Relaxed structures: PbNbO3

Biaxial strain was applied to PbNbO3 in the (001) plane. Positive strain is tensile. The atoms and the rest of the lattice relaxed, so that the only stress is the imposed one.

PbNbO3 (Pm-3m), -1.2% biaxial strain in the (001) plane, relaxed in PBEsol (Quantum ESPRESSO):
{"group": "P4/mmm", "cell": {"a": 3.99, "c": 4.076}, "sites": [["Nb", "1d", 0.5, 0.5, 0.5], ["O", "1c", 0.5, 0.5, 0], ["O", "2e", 0, 0.5, 0.5], ["Pb", "1a", 0, 0, 0]]}

PbNbO3 (Pm-3m), -2.4% biaxial strain in the (001) plane, relaxed in PBEsol (Quantum ESPRESSO):
{"group": "P4/mmm", "cell": {"a": 3.942, "c": 4.114}, "sites": [["Nb", "1d", 0.5, 0.5, 0.5], ["O", "1c", 0.5, 0.5, 0], ["O", "2e", 0, 0.5, 0.5], ["Pb", "1a", 0, 0, 0]]}

PbNbO3 (Pm-3m), -3.6% biaxial strain in the (001) plane, relaxed in PBEsol (Quantum ESPRESSO):
{"group": "P4/mmm", "cell": {"a": 3.894, "c": 4.155}, "sites": [["Nb", "1d", 0.5, 0.5, 0.5], ["O", "1c", 0.5, 0.5, 0], ["O", "2e", 0, 0.5, 0.5], ["Pb", "1a", 0, 0, 0]]}

PbNbO3 (Pm-3m), -3.6% biaxial strain in the (001) plane, other dimensions held, relaxed in PBEsol (Quantum ESPRESSO):
{"group": "P4/mmm", "cell": {"a": 3.894, "c": 4.039}, "sites": [["Nb", "1d", 0.5, 0.5, 0.5], ["O", "1c", 0.5, 0.5, 0], ["O", "2e", 0, 0.5, 0.5], ["Pb", "1a", 0, 0, 0]]}
